Crystal record: SnGeSi2Se8 (Imm2)

This crystal was modelled from SnGeSi2O8 (Imm2; itself made from SiO2 by substitution) by replacing O by Se.

Structure relaxed by PBEsol in the program VASP. Also run on that structure: r2SCAN+D3(BJ) (VASP). Relaxed separately: the machine-learned potential SevenNet-l3i5.

Computing times, on virtual CPUs of a shared server
Method | k-points | One run
PBEsol (VASP) | 6×6×6 | 2.5 min on 6 CPUs
r2SCAN+D3(BJ) (VASP) | 6×6×6 | 5.9 min on 4 CPUs
SevenNet-l3i5 | n/a | under 1 s on 1 CPU
One run is the wall time to compute the 12-atom cell from scratch, at fixed geometry with those k-points, plus any analysis of its bands, orbitals and charges, which differs between methods.

A machine-learned potential finds that this structure, once disturbed, distorts and gains at least 224 meV per atom. The density of states is a broadened average over interpolated bands, and can be 20% or more from the value at the Fermi level itself.

Property | Method and value
Formation energy (eV/atom) | PBEsol gives −0.062, SevenNet-l3i5 gives −0.104
Volume per atom (Å³) | PBEsol gives 23.23, SevenNet-l3i5 gives 24.17
Density of states within 0.4 eV of E_F (states/eV per atom) | PBEsol gives 0.41, r2SCAN+D3(BJ) gives 0.31

It has no band gap in PBEsol, and the states at the Fermi level are mainly Se p.

At 0 K, SevenNet-l3i5 finds it unstable, with imaginary vibration at the zone centre (down to 132i cm⁻¹).

data_SnGeSi2Se8
_symmetry_space_group_name_H-M 'Imm2'
_symmetry_Int_Tables_number 44
_cell_length_a 8.644
_cell_length_b 8.65
_cell_length_c 7.458
_cell_angle_alpha 90
_cell_angle_beta 90
_cell_angle_gamma 90
loop_
_atom_site_label
_atom_site_fract_x
_atom_site_fract_y
_atom_site_fract_z
Se1 0.3026 0 0.9827
Se2 0 0.1926 0.2392
Se3 0.3039 0 0.5199
Se4 0 0.1846 0.7591
Si1 0 0.5 0.2497
Si2 0 0 0.0006
Ge1 0 0 0.496
Sn1 0.5 0 0.2518